Relaxed structures: Ge2Si3

In Ge2Si3, one Ge atom in 12 (next to 4 Ge) was replaced by P, Sb or Bi. All runs used one cell of 30 atoms, in which the atoms and the lattice relaxed.

P substituting for Ge (next to 4 Ge) in Ge2Si3 (C2/m), 1 in 12, relaxed in PBE (GPAW):
30
Lattice="-5.9254 -3.421 0.0224 -0.0083 -6.8277 0.0112 1.9293 1.1139 16.0408" pbc="T T T"
Ge -0.018 -0.01 1.203
Ge -3.969 -6.839 1.274
Ge -1.99 -3.424 1.263
Ge -3.964 -4.56 2.131
Ge -0.014 -4.559 2.119
Ge -1.988 -1.148 2.125
Si -0.024 -4.577 4.55
Si -3.984 -4.56 4.561
Si -1.987 -1.147 4.555
Si -2.003 -5.698 5.296
Si -3.963 -2.288 5.307
Si -0.019 -2.292 5.285
Si -2.006 -5.703 7.666
Si -3.97 -2.292 7.684
Si -0.025 -2.292 7.655
Si -3.975 -6.836 8.42
Si -1.991 -3.431 8.409
Si -0.023 -0.013 8.386
Si -3.984 -6.837 10.79
Si -1.996 -3.438 10.779
Si -0.036 -0.021 10.759
Si -0.011 -4.579 11.504
Si -3.979 -4.548 11.515
Si -2.015 -1.163 11.498
Ge -0.014 -4.598 13.936
Ge -3.997 -4.541 13.947
Ge -2.044 -1.18 13.93
P -3.982 -2.299 14.815
Ge -0.039 -2.299 14.843
Ge -2.018 -5.712 14.855

Sb substituting for Ge (next to 4 Ge) in Ge2Si3 (C2/m), 1 in 12, relaxed in PBE (GPAW):
30
Lattice="-5.9653 -3.4441 0.0404 -0.0078 -6.8747 0.0202 1.9057 1.1002 16.1906" pbc="T T T"
Ge -4.011 -6.897 1.314
Ge -2.021 -3.456 1.294
Ge -0.033 -0.019 1.442
Ge -3.974 -4.62 2.228
Ge -0.03 -4.562 2.208
Ge -2.045 -1.181 2.212
Si -0.044 -4.598 4.642
Si -2.032 -1.173 4.645
Si -4.011 -4.614 4.662
Si -2.024 -5.752 5.388
Si -4.014 -2.318 5.383
Si -0.036 -2.307 5.368
Si -0.043 -2.313 7.741
Si -2.032 -5.756 7.761
Si -4.019 -2.32 7.753
Si -4.018 -6.903 8.494
Si -2.03 -3.459 8.474
Si -0.032 -0.018 8.458
Si -2.038 -3.465 10.845
Si -0.042 -0.024 10.827
Si -4.028 -6.907 10.866
Si -4.02 -4.616 11.579
Si -0.05 -4.604 11.559
Si -2.024 -1.169 11.551
Ge -4.047 -4.762 14.007
Ge -0.19 -4.554 13.987
Ge -1.933 -1.116 13.977
Ge -2.055 -5.767 15.01
Sb -4.032 -2.328 15.002
Ge -0.064 -2.327 14.99

Bi substituting for Ge (next to 4 Ge) in Ge2Si3 (C2/m), 1 in 12, relaxed in PBE (GPAW):
30
Lattice="-5.9871 -3.4566 0.0225 -0.0078 -6.8997 0.0113 1.9493 1.1254 16.2119" pbc="T T T"
Ge -4.013 -6.915 1.299
Ge -2.016 -3.46 1.288
Ge -0.02 -0.012 1.522
Ge -3.969 -4.635 2.227
Ge -0.019 -4.562 2.215
Ge -2.048 -1.183 2.221
Si -0.028 -4.597 4.65
Si -4.003 -4.626 4.661
Si -2.028 -1.171 4.655
Si -2.011 -5.766 5.385
Si -4.018 -2.32 5.373
Si -0.02 -2.302 5.374
Si -4.017 -2.319 7.741
Si -0.025 -2.308 7.748
Si -2.019 -5.767 7.759
Si -4.014 -6.922 8.475
Si -2.023 -3.459 8.464
Si -0.011 -0.006 8.464
Si -4.023 -6.925 10.848
Si -2.03 -3.465 10.837
Si -0.019 -0.011 10.833
Si -2.006 -1.158 11.545
Si -4.017 -4.632 11.562
Si -0.041 -4.606 11.551
Ge -4.033 -4.821 13.984
Ge -0.212 -4.526 13.973
Ge -1.866 -1.078 13.967
Ge -2.035 -5.772 15.003
Bi -4.023 -2.323 15.013
Ge -0.037 -2.319 14.992
